Crystal record: WCrO6 (Pm)

The starting structure is that of CrO3 (Ama2), with half of the Cr replaced by W in one ordered arrangement.

Method
VASP relaxed the cell in PBE+D3(BJ), with PBE PAW potentials (O, Cr_pv, W_sv), a 520 eV cutoff, Gaussian smearing of 0.02 eV. That geometry also served for G0W0@PBE (VASP).

Computing times, on virtual CPUs of a shared Intel Xeon (Granite Rapids) server
Method | k-points | One run
PBE+D3(BJ) (VASP) | 7×4×5 | not given
r2SCAN+rVV10 (our DFT code) | 7×4×5 | 74 s on 1 CPU
HSEsol (our DFT code) | 4×2×3 | 3.6 min on 1 CPU
G0W0@PBE (VASP) | 3×2×2 | not given
One run is the wall time to compute the 8-atom cell from scratch, at fixed geometry with those k-points, plus any analysis of its bands, orbitals and charges, which differs between methods.

A machine-learned potential finds that this structure, once disturbed, distorts and gains at least 65 meV per atom. The G0W0@PBE k-mesh misses a band edge, which was reached by a step of 0.17 eV along the PBE+D3(BJ) bands. The properties listed below are for a state with no moment on Cr. Spin-orbit coupling is left out of the properties listed below, though the crystal holds W.

Structure
The crystal is monoclinic (Pm). Its primitive cell in POSCAR format:
WCrO6
1.0
3.9202 0 -0.1093
0 6.452 0
-1.9045 0 4.7682
O Cr W
6 1 1
Direct
0.551 0.5 0.9488
0.7673 0 0.3453
0.4828 0 0.7997
0.8416 0.5 0.5497
0.0958 0.769 0.0698
0.0958 0.231 0.0698
0.8602 0 0.0721
0.0735 0.5 0.9129

Stability
At 0 K, PBE+D3(BJ) in our DFT code finds almost no stiffness against one strain.

Properties
Property | Method and value
Band gap (eV) | PBE+D3(BJ) gives 1.82, G0W0@PBE gives 3.71
Formation energy (eV/atom) | PBE+D3(BJ) gives −1.824
Volume per atom (Å³) | PBE+D3(BJ) gives 14.91
Harmonic-mean electron mass (m_e) | PBE+D3(BJ) gives 1.487

In PBE+D3(BJ) the gap is indirect; the valence edge is mainly O p; the conduction edge is mainly Cr d, W d and O p. In our DFT code, PBE+D3(BJ) gives a harmonic-mean electron mass of 1.724 m_e.